Relaxed structures: Ba2SrTi3O9

A uniaxial stress strained Ba2SrTi3O9 along [100]. Positive strain is tensile. Indices refer to the conventional cell of the ordered crystal (Pmm2). On the tetragonal axes of the simpler crystal in which Ti and Sr aren't told apart, [100] is of the type <100>. The atoms and the rest of the lattice relaxed, so that the only stress is the imposed one.

Ba2SrTi3O9 (Pmm2), relaxed in r2SCAN (VASP):
{"group": "Pmm2", "cell": {"a": 3.96, "b": 11.878, "c": 4.021}, "sites": [["Ba", "2h", 0.5, 0.169, 0.4202], ["O", "1a", 0, 0, 0.4433], ["O", "1b", 0, 0.5, 0.9436], ["O", "1c", 0.5, 0, 0.9353], ["O", "2g", 0, 0.1685, 0.9335], ["O", "2g", 0, 0.3403, 0.4434], ["O", "2h", 0.5, 0.3393, 0.9363], ["Sr", "1d", 0.5, 0.5, 0.4111], ["Ti", "1a", 0, 0, 0.9069], ["Ti", "2g", 0, 0.3375, 0.9065]]}

Ba2SrTi3O9 (Pmm2), -1% uniaxial strain along [100], relaxed in r2SCAN (VASP):
{"group": "Pmm2", "cell": {"a": 3.92, "b": 11.904, "c": 4.042}, "sites": [["Ba", "2h", 0.5, 0.169, 0.4192], ["O", "1a", 0, 0, 0.4447], ["O", "1b", 0, 0.5, 0.9435], ["O", "1c", 0.5, 0, 0.9373], ["O", "2g", 0, 0.1685, 0.9327], ["O", "2g", 0, 0.3406, 0.4448], ["O", "2h", 0.5, 0.339, 0.9386], ["Sr", "1d", 0.5, 0.5, 0.4092], ["Ti", "1a", 0, 0, 0.905], ["Ti", "2g", 0, 0.3376, 0.9048]]}

Ba2SrTi3O9 (Pmm2), -1% uniaxial strain along [100], relaxed in PBE (Quantum ESPRESSO):
{"group": "Pmm2", "cell": {"a": 3.929, "b": 11.925, "c": 4.182}, "sites": [["Ba", "2h", 0.5, 0.1692, 0.4111], ["O", "1a", 0, 0, 0.4575], ["O", "1b", 0, 0.5, 0.9562], ["O", "1c", 0.5, 0, 0.9427], ["O", "2g", 0, 0.1686, 0.9348], ["O", "2g", 0, 0.342, 0.4583], ["O", "2h", 0.5, 0.3384, 0.9459], ["Sr", "1d", 0.5, 0.5, 0.3854], ["Ti", "1a", 0, 0, 0.8927], ["Ti", "2g", 0, 0.3379, 0.8926]]}

Ba2SrTi3O9 (Pmm2), -0.5% uniaxial strain along [100], relaxed in r2SCAN (VASP):
{"group": "Pmm2", "cell": {"a": 3.94, "b": 11.891, "c": 4.031}, "sites": [["Ba", "2h", 0.5, 0.169, 0.4197], ["O", "1a", 0, 0, 0.444], ["O", "1b", 0, 0.5, 0.9435], ["O", "1c", 0.5, 0, 0.9362], ["O", "2g", 0, 0.1685, 0.9332], ["O", "2g", 0, 0.3404, 0.444], ["O", "2h", 0.5, 0.3392, 0.9373], ["Sr", "1d", 0.5, 0.5, 0.4103], ["Ti", "1a", 0, 0, 0.906], ["Ti", "2g", 0, 0.3376, 0.9057]]}

Ba2SrTi3O9 (Pmm2), -0.5% uniaxial strain along [100], relaxed in PBE (Quantum ESPRESSO):
{"group": "Pmm2", "cell": {"a": 3.949, "b": 11.916, "c": 4.163}, "sites": [["Ba", "2h", 0.5, 0.1691, 0.4122], ["O", "1a", 0, 0, 0.4563], ["O", "1b", 0, 0.5, 0.956], ["O", "1c", 0.5, 0, 0.9412], ["O", "2g", 0, 0.1686, 0.9356], ["O", "2g", 0, 0.3417, 0.4569], ["O", "2h", 0.5, 0.3386, 0.9441], ["Sr", "1d", 0.5, 0.5, 0.3876], ["Ti", "1a", 0, 0, 0.894], ["Ti", "2g", 0, 0.3379, 0.8937]]}

Ba2SrTi3O9 (Pmm2), +0.5% uniaxial strain along [100], relaxed in r2SCAN (VASP):
{"group": "Pmm2", "cell": {"a": 3.979, "b": 11.865, "c": 4.012}, "sites": [["Ba", "2h", 0.5, 0.169, 0.4206], ["O", "1a", 0, 0, 0.4427], ["O", "1b", 0, 0.5, 0.9436], ["O", "1c", 0.5, 0, 0.9345], ["O", "2g", 0, 0.1685, 0.9339], ["O", "2g", 0, 0.3401, 0.4427], ["O", "2h", 0.5, 0.3395, 0.9353], ["Sr", "1d", 0.5, 0.5, 0.4119], ["Ti", "1a", 0, 0, 0.9077], ["Ti", "2g", 0, 0.3375, 0.9073]]}

Ba2SrTi3O9 (Pmm2), +0.5% uniaxial strain along [100], relaxed in PBE (Quantum ESPRESSO):
{"group": "Pmm2", "cell": {"a": 3.989, "b": 11.896, "c": 4.131}, "sites": [["Ba", "2h", 0.5, 0.1691, 0.414], ["O", "1a", 0, 0, 0.4542], ["O", "1b", 0, 0.5, 0.9556], ["O", "1c", 0.5, 0, 0.9386], ["O", "2g", 0, 0.1686, 0.9368], ["O", "2g", 0, 0.3413, 0.4546], ["O", "2h", 0.5, 0.339, 0.9409], ["Sr", "1d", 0.5, 0.5, 0.3912], ["Ti", "1a", 0, 0, 0.8962], ["Ti", "2g", 0, 0.3378, 0.8958]]}

Ba2SrTi3O9 (Pmm2), +1% uniaxial strain along [100], relaxed in r2SCAN (VASP):
{"group": "Pmm2", "cell": {"a": 3.999, "b": 11.852, "c": 4.004}, "sites": [["Ba", "2h", 0.5, 0.169, 0.4209], ["O", "1a", 0, 0, 0.4422], ["O", "1b", 0, 0.5, 0.9436], ["O", "1c", 0.5, 0, 0.9338], ["O", "2g", 0, 0.1685, 0.9342], ["O", "2g", 0, 0.3399, 0.4422], ["O", "2h", 0.5, 0.3396, 0.9344], ["Sr", "1d", 0.5, 0.5, 0.4125], ["Ti", "1a", 0, 0, 0.9085], ["Ti", "2g", 0, 0.3375, 0.9079]]}

Ba2SrTi3O9 (Pmm2), +1% uniaxial strain along [100], relaxed in PBE (Quantum ESPRESSO):
{"group": "Pmm2", "cell": {"a": 4.008, "b": 11.886, "c": 4.118}, "sites": [["Ba", "2h", 0.5, 0.1691, 0.4147], ["O", "1a", 0, 0, 0.4534], ["O", "1b", 0, 0.5, 0.9555], ["O", "1c", 0.5, 0, 0.9376], ["O", "2g", 0, 0.1686, 0.9373], ["O", "2g", 0, 0.341, 0.4537], ["O", "2h", 0.5, 0.3392, 0.9396], ["Sr", "1d", 0.5, 0.5, 0.3926], ["Ti", "1a", 0, 0, 0.8971], ["Ti", "2g", 0, 0.3378, 0.8966]]}

Ba2SrTi3O9 (Pmm2), +1% uniaxial strain along [100], other dimensions held, relaxed in r2SCAN (VASP):
{"group": "Pmm2", "cell": {"a": 3.999, "b": 11.878, "c": 4.022}, "sites": [["Ba", "2h", 0.5, 0.169, 0.4201], ["O", "1a", 0, 0, 0.4439], ["O", "1b", 0, 0.5, 0.9446], ["O", "1c", 0.5, 0, 0.9346], ["O", "2g", 0, 0.1685, 0.9344], ["O", "2g", 0, 0.34, 0.4438], ["O", "2h", 0.5, 0.3395, 0.9352], ["Sr", "1d", 0.5, 0.5, 0.4102], ["Ti", "1a", 0, 0, 0.9069], ["Ti", "2g", 0, 0.3375, 0.9064]]}

Ba2SrTi3O9 (Pmm2), +1% uniaxial strain along [100], other dimensions held, relaxed in PBE (Quantum ESPRESSO):
{"group": "Pmm2", "cell": {"a": 4.008, "b": 11.906, "c": 4.146}, "sites": [["Ba", "2h", 0.5, 0.1691, 0.413], ["O", "1a", 0, 0, 0.4559], ["O", "1b", 0, 0.5, 0.9574], ["O", "1c", 0.5, 0, 0.9384], ["O", "2g", 0, 0.1686, 0.9376], ["O", "2g", 0, 0.3412, 0.4563], ["O", "2h", 0.5, 0.339, 0.9409], ["Sr", "1d", 0.5, 0.5, 0.388], ["Ti", "1a", 0, 0, 0.8952], ["Ti", "2g", 0, 0.3378, 0.8947]]}
